Relaxed structures: LiBeSb

In LiBeSb, one Li atom in 8 was replaced by Mg, Cd or Hg. All runs used one cell of 24 atoms, in which the atoms and the lattice relaxed.

LiBeSb (Cmc21), relaxed in r2SCAN:
{"group": "Cmc2_1", "cell": {"a": 4.162, "b": 7.211, "c": 6.769}, "sites": [["Be", "4a", 0, 0.3332, 0.347], ["Li", "4a", 0, 0, 0.9955], ["Sb", "4a", 0, 0.3335, 0.7305]]}

LiBeSb (Cmc21), relaxed in PBEsol:
{"group": "Cmc2_1", "cell": {"a": 4.131, "b": 7.158, "c": 6.688}, "sites": [["Be", "4a", 0, 0.3332, 0.6531], ["Li", "4a", 0, 0, 0.0046], ["Sb", "4a", 0, 0.3335, 0.2692]]}

LiBeSb (Cmc21), relaxed in r2SCAN+SOC:
{"group": "Cmc2_1", "cell": {"a": 4.161, "b": 7.209, "c": 6.769}, "sites": [["Be", "4a", 0, 0.3332, 0.3469], ["Li", "4a", 0, 0, 0.9956], ["Sb", "4a", 0, 0.3335, 0.7305]]}

LiBeSb (started in Cmc21), relaxed in HSE06:
{"group": "P6_3mc", "cell": {"a": 4.142, "c": 6.73}, "sites": [["Be", "2b", "1/3", "2/3", 0.6527], ["Li", "2a", 0, 0, 0.0054], ["Sb", "2b", "1/3", "2/3", 0.269]]}

Mg substituting for Li in LiBeSb (Cmc21), 1 in 8, relaxed in r2SCAN:
24
Lattice="-2.0991 -3.6268 -6.7542 2.0913 3.6313 -6.7542 8.4387 -0.0334 0.0049" pbc="T T T"
Li 4.221 -0.026 -13.478
Li -0.002 0.001 -10.087
Li 4.192 -0.017 -10.099
Be 2.097 1.206 -9.083
Be 6.311 1.195 -9.112
Sb 2.113 -1.22 -8.305
Sb 6.328 -1.221 -8.321
Sb 4.216 2.404 -8.321
Sb 8.412 2.388 -8.321
Mg 2.102 3.625 -6.753
Li 0.003 -0.002 -6.721
Li 4.232 -0.016 -6.724
Be 2.117 -1.222 -5.724
Be 6.335 -1.236 -5.704
Be 4.214 2.406 -5.698
Be 8.428 2.389 -5.704
Sb 0.021 -2.413 -4.923
Sb 4.209 -2.43 -4.93
Sb 2.1 1.189 -4.923
Sb 6.319 1.19 -4.944
Li 4.211 0.005 -3.344
Li 8.419 -0.022 -3.345
Be 2.103 1.208 -2.329
Be 6.314 1.193 -2.345

Mg substituting for Li in LiBeSb (Cmc21), 1 in 8, relaxed in PBEsol:
24
Lattice="-2.0854 -3.6043 -6.6677 2.0787 3.6082 -6.6677 8.3823 -0.0312 0.0041" pbc="T T T"
Li 4.192 -0.021 -13.305
Li 0.001 -0.001 -9.969
Li 4.165 -0.02 -9.974
Be 2.084 1.2 -8.959
Be 6.271 1.188 -8.995
Sb 2.099 -1.212 -8.2
Sb 6.286 -1.204 -8.221
Sb 4.199 2.384 -8.219
Sb 8.349 2.371 -8.221
Mg 2.09 3.602 -6.677
Li 0.006 -0.003 -6.637
Li 4.199 -0.016 -6.637
Be 2.103 -1.214 -5.645
Be 6.292 -1.224 -5.627
Be 4.188 2.391 -5.619
Be 8.371 2.375 -5.627
Sb 0.023 -2.395 -4.859
Sb 4.179 -2.412 -4.87
Sb 2.086 1.177 -4.859
Sb 6.279 1.183 -4.883
Li 4.185 0.007 -3.306
Li 8.364 -0.021 -3.301
Be 2.088 1.199 -2.291
Be 6.274 1.186 -2.307

Mg substituting for Li in LiBeSb (Cmc21), 1 in 8, relaxed in r2SCAN+SOC:
24
Lattice="-2.0991 -3.6267 -6.7533 2.0913 3.6312 -6.7533 8.4372 -0.0326 0.0048" pbc="T T T"
Li 4.221 -0.026 -13.477
Li -0.002 0.001 -10.087
Li 4.192 -0.017 -10.098
Be 2.097 1.206 -9.082
Be 6.31 1.195 -9.11
Sb 2.113 -1.22 -8.304
Sb 6.328 -1.221 -8.319
Sb 4.216 2.404 -8.32
Sb 8.411 2.388 -8.319
Mg 2.102 3.625 -6.753
Li 0.003 -0.002 -6.721
Li 4.232 -0.016 -6.723
Be 2.116 -1.222 -5.722
Be 6.334 -1.235 -5.703
Be 4.213 2.406 -5.697
Be 8.427 2.39 -5.703
Sb 0.02 -2.413 -4.922
Sb 4.208 -2.429 -4.929
Sb 2.1 1.189 -4.922
Sb 6.318 1.191 -4.943
Li 4.21 0.005 -3.345
Li 8.417 -0.021 -3.346
Be 2.103 1.208 -2.328
Be 6.313 1.194 -2.344

Mg substituting for Li in LiBeSb (Cmc21), 1 in 8, relaxed in HSE06:
24
Lattice="-2.0894 -3.615 -6.7179 2.086 3.617 -6.7179 8.3974 -0.0268 0.0021" pbc="T T T"
Li 4.2 -0.018 -13.395
Li 0.007 -0.004 -10.042
Li 4.175 -0.018 -10.042
Be 6.286 1.192 -9.066
Be 2.091 1.202 -9.033
Sb 2.104 -1.215 -8.262
Sb 6.297 -1.207 -8.285
Sb 4.205 2.394 -8.284
Sb 8.369 2.383 -8.285
Li 0.005 -0.003 -6.683
Li 4.205 -0.013 -6.677
Mg 2.095 3.612 -6.72
Be 2.107 -1.217 -5.687
Be 6.305 -1.226 -5.678
Be 4.197 2.399 -5.666
Be 8.39 2.385 -5.678
Sb 0.025 -2.403 -4.9
Sb 4.189 -2.418 -4.906
Sb 2.094 1.18 -4.9
Sb 6.292 1.189 -4.921
Li 4.193 0.009 -3.325
Li 8.383 -0.019 -3.326
Be 2.094 1.203 -2.315
Be 6.287 1.192 -2.335

Cd substituting for Li in LiBeSb (Cmc21), 1 in 8, relaxed in r2SCAN:
24
Lattice="-2.1141 -3.6455 -6.8394 2.1001 3.6536 -6.8394 8.4311 -0.0016 0.0087" pbc="T T T"
Cd -0.006 0.003 -13.615
Li 4.201 -0.012 -13.637
Li 0.002 -0.001 -10.234
Li 4.197 -0.018 -10.217
Be 6.31 1.223 -9.271
Be 2.106 1.216 -9.207
Sb 2.098 -1.211 -8.414
Sb 6.316 -1.18 -8.445
Sb 4.242 2.417 -8.433
Sb 8.394 2.419 -8.445
Li 4.225 0.013 -6.797
Li 8.406 0.013 -6.788
Be 2.096 -1.21 -5.811
Be 6.314 -1.22 -5.791
Be 4.208 2.437 -5.787
Be 8.428 2.441 -5.791
Sb 0.04 -2.399 -4.96
Sb 4.155 -2.399 -4.979
Sb 2.098 1.165 -4.96
Sb 6.32 1.217 -4.997
Li 4.228 0.02 -3.378
Li 8.411 0.01 -3.328
Be 2.114 1.214 -2.368
Be 6.312 1.222 -2.382

Cd substituting for Li in LiBeSb (Cmc21), 1 in 8, relaxed in PBEsol:
24
Lattice="-2.0988 -3.6172 -6.7509 2.0832 3.6263 -6.7509 8.3714 -0.0042 0.0097" pbc="T T T"
Li 4.169 -0.012 -13.459
Cd -0.006 0.003 -13.434
Li 0 0 -10.119
Li 4.164 -0.022 -10.085
Be 2.089 1.208 -9.083
Be 6.264 1.213 -9.148
Sb 2.082 -1.202 -8.309
Sb 6.27 -1.17 -8.338
Sb 4.212 2.397 -8.326
Sb 8.331 2.398 -8.338
Li 4.194 0.013 -6.708
Li 8.347 0.01 -6.7
Be 2.08 -1.201 -5.742
Be 6.269 -1.215 -5.715
Be 4.176 2.418 -5.706
Be 8.369 2.422 -5.715
Sb 0.043 -2.377 -4.896
Sb 4.121 -2.379 -4.917
Sb 2.081 1.151 -4.896
Sb 6.276 1.206 -4.936
Li 4.2 0.022 -3.334
Li 8.35 0.008 -3.27
Be 2.097 1.204 -2.332
Be 6.268 1.21 -2.347

Cd substituting for Li in LiBeSb (Cmc21), 1 in 8, relaxed in r2SCAN+SOC:
24
Lattice="-2.1133 -3.6452 -6.8394 2.1002 3.6527 -6.8394 8.4288 -0.0011 0.0081" pbc="T T T"
Cd -0.006 0.003 -13.614
Li 0.003 -0.001 -10.235
Li 4.197 -0.018 -10.218
Be 6.309 1.223 -9.271
Be 2.106 1.215 -9.207
Sb 2.098 -1.211 -8.414
Sb 6.315 -1.18 -8.446
Sb 4.241 2.417 -8.433
Sb 8.393 2.419 -8.446
Li 4.224 0.014 -6.798
Li 8.404 0.013 -6.789
Li 6.314 3.633 -6.798
Be 2.096 -1.21 -5.811
Be 6.313 -1.22 -5.791
Be 4.206 2.437 -5.787
Be 8.427 2.441 -5.791
Sb 0.04 -2.399 -4.96
Sb 4.154 -2.398 -4.978
Sb 2.097 1.165 -4.96
Sb 6.318 1.218 -4.997
Li 4.228 0.02 -3.378
Li 8.409 0.01 -3.329
Be 2.114 1.213 -2.368
Be 6.311 1.222 -2.383

Hg substituting for Li in LiBeSb (Cmc21), 1 in 8, relaxed in r2SCAN:
24
Lattice="-2.1221 -3.6443 -6.8652 2.095 3.6599 -6.8652 8.4372 -0.0018 0.0167" pbc="T T T"
Hg -0.02 0.012 -13.565
Li -0.009 0.005 -10.29
Li 4.193 -0.025 -10.245
Be 6.302 1.231 -9.303
Be 2.101 1.224 -9.244
Sb 2.091 -1.207 -8.455
Sb 6.311 -1.174 -8.488
Sb 4.234 2.425 -8.465
Sb 8.39 2.426 -8.488
Li 4.227 0.02 -6.822
Li 8.398 0.021 -6.813
Li 6.313 3.633 -6.822
Be 2.088 -1.206 -5.854
Be 6.312 -1.229 -5.822
Be 4.203 2.443 -5.813
Be 8.437 2.452 -5.822
Sb 0.065 -2.384 -4.964
Sb 4.119 -2.378 -4.98
Sb 2.097 1.136 -4.964
Sb 6.323 1.219 -5.022
Li 4.24 0.025 -3.38
Li 8.408 0.015 -3.314
Be 2.113 1.212 -2.379
Be 6.316 1.223 -2.396

Hg substituting for Li in LiBeSb (Cmc21), 1 in 8, relaxed in PBEsol:
24
Lattice="-2.107 -3.6165 -6.7751 2.0785 3.633 -6.7751 8.3764 -0.0031 0.0175" pbc="T T T"
Hg -0.019 0.011 -13.393
Li -0.011 0.006 -10.178
Li 4.16 -0.028 -10.11
Be 6.256 1.221 -9.18
Be 2.084 1.216 -9.117
Sb 6.265 -1.165 -8.376
Sb 4.205 2.405 -8.354
Sb 8.327 2.406 -8.376
Sb 2.074 -1.197 -8.349
Li 4.196 0.02 -6.731
Li 8.337 0.02 -6.724
Li 6.266 3.606 -6.731
Be 2.071 -1.196 -5.787
Be 6.266 -1.222 -5.741
Be 4.172 2.424 -5.728
Be 8.377 2.434 -5.741
Sb 6.279 1.208 -4.956
Sb 0.067 -2.363 -4.899
Sb 4.083 -2.358 -4.918
Sb 2.079 1.124 -4.899
Li 4.211 0.028 -3.335
Li 8.347 0.014 -3.254
Be 6.272 1.212 -2.358
Be 2.096 1.203 -2.341

Hg substituting for Li in LiBeSb (Cmc21), 1 in 8, relaxed in r2SCAN+SOC:
24
Lattice="-2.1198 -3.6404 -6.8585 2.0927 3.656 -6.8585 8.4414 -0.0094 0.0167" pbc="T T T"
Hg -0.014 0.008 -13.543
Li -0.015 0.009 -10.286
Li 4.197 -0.027 -10.237
Be 6.302 1.226 -9.299
Be 2.102 1.223 -9.232
Sb 6.314 -1.179 -8.481
Sb 4.238 2.418 -8.452
Sb 8.39 2.418 -8.481
Sb 2.091 -1.207 -8.446
Li 4.233 0.016 -6.811
Li 8.4 0.015 -6.804
Li 6.316 3.623 -6.811
Be 2.089 -1.206 -5.846
Be 6.314 -1.246 -5.825
Be 4.199 2.44 -5.811
Be 8.448 2.451 -5.825
Sb 0.07 -2.383 -4.956
Sb 4.119 -2.378 -4.982
Sb 2.099 1.131 -4.957
Sb 6.326 1.212 -5.017
Li 4.241 0.019 -3.378
Li 8.409 0.01 -3.307
Be 2.112 1.208 -2.373
Be 6.317 1.217 -2.391

Hg substituting for Li in LiBeSb (Cmc21), 1 in 8, relaxed in HSE06:
24
Lattice="-2.1169 -3.6269 -6.8391 2.0825 3.6467 -6.8391 8.3861 0.0074 0.0213" pbc="T T T"
Hg 8.348 0.029 -13.524
Li -0.006 0.004 -10.258
Li 4.163 -0.016 -10.195
Be 6.263 1.233 -9.27
Be 2.086 1.222 -9.209
Sb 6.271 -1.149 -8.455
Sb 8.33 2.417 -8.455
Sb 2.072 -1.197 -8.425
Sb 4.202 2.423 -8.434
Li 4.194 0.033 -6.788
Li 8.35 0.028 -6.775
Li 6.268 3.625 -6.788
Be 2.075 -1.198 -5.835
Be 6.277 -1.206 -5.789
Be 4.172 2.44 -5.78
Be 8.383 2.441 -5.789
Sb 4.094 -2.364 -4.963
Sb 6.279 1.224 -4.995
Sb 0.056 -2.368 -4.949
Sb 2.079 1.135 -4.949
Li 4.212 0.03 -3.356
Li 8.362 0.021 -3.283
Be 2.101 1.21 -2.37
Be 6.282 1.222 -2.382
